Trigonal InGeSb from first principles

This crystal was built from NaGeP (R3m) by replacing Na by In, then replacing P by Sb.

How was it computed?
PBEsol: plane-wave DFT (our DFT code), gave the structure
HSE06: hybrid DFT (our DFT code), relaxed for itself
PET-OMat-S: machine-learned potential, relaxed for itself

Computing times, on virtual CPUs of a shared AMD EPYC server
Method | k-points | One run
PBEsol (our DFT code) | 11×11×11 | 44 s on 1 CPU
r2SCAN (our DFT code) | 11×11×11 | 28 s on 1 CPU
MS1 (VASP) | 11×11×11 | not given
HSE06 (our DFT code) | 9×9×9 | 72 s on 6 CPUs
RPA@r2SCAN (VASP) | n/a | not given
PET-OMat-S | n/a | under 1 s on 1 CPU
One run is the wall time to compute the 3-atom cell from scratch, at fixed geometry with those k-points, plus any analysis of its bands, orbitals and charges, which differs between methods. The RPA's time for a cell covers about twenty starts of its program, on the primitive cell and several k-meshes, which count as one run.

PBEsol: This metal's shear constants change too much with the k-mesh or smearing to give. The Fermi velocity is from interpolated bands, which at times puts it 10 to 20% too low. HSE06 tends to make a metal's bands too wide and its moments too large, so a GGA is often nearer to measurement. The density of states is a broadened average over interpolated bands, and can be 20% or more from the value at the Fermi level itself.

What does the calculation predict?
Property | Method and value
Formation energy (eV/atom) | PBEsol gives 0.106, HSE06 gives 0.130, PET-OMat-S gives 0.096
Volume per atom (Å³) | PBEsol gives 26.04, HSE06 gives 28.28, PET-OMat-S gives 29.50
Bulk modulus (GPa) | PBEsol gives 33, HSE06 gives 29, PET-OMat-S gives 25
Density of states at E_F (states/eV per atom) | PBEsol gives 0.40, HSE06 gives 0.30
Highest phonon at Γ (cm⁻¹) | PBEsol gives 166, HSE06 gives 193, PET-OMat-S gives 169
Mean Fermi velocity (10⁵ m/s) | PBEsol gives 8.9, HSE06 gives 8.3

It has no band gap in PBEsol. It has none in HSE06 either.

What is known of its stability?
At 0 K, PBEsol finds no imaginary vibration at the zone centre. In PBEsol it is unstable against its elements. The RPA's numerical error is about 5 meV per atom in a crystal with a clear gap and 15 in one without, or at times three times that, so it doesn't resolve smaller differences. In RPA@r2SCAN (VASP), at the PBEsol geometry and so with some strain energy, this crystal's formation energy from the elements is 0.155 eV/atom.

Where are the atoms?
data_InGeSb
_symmetry_space_group_name_H-M 'R3m'
_symmetry_Int_Tables_number 160
_cell_length_a 3.969
_cell_length_b 3.969
_cell_length_c 17.184
_cell_angle_alpha 90
_cell_angle_beta 90
_cell_angle_gamma 120
loop_
_atom_site_label
_atom_site_fract_x
_atom_site_fract_y
_atom_site_fract_z
In1 0 0 0.9902
Sb1 0 0 0.7868
Ge1 0 0 0.2095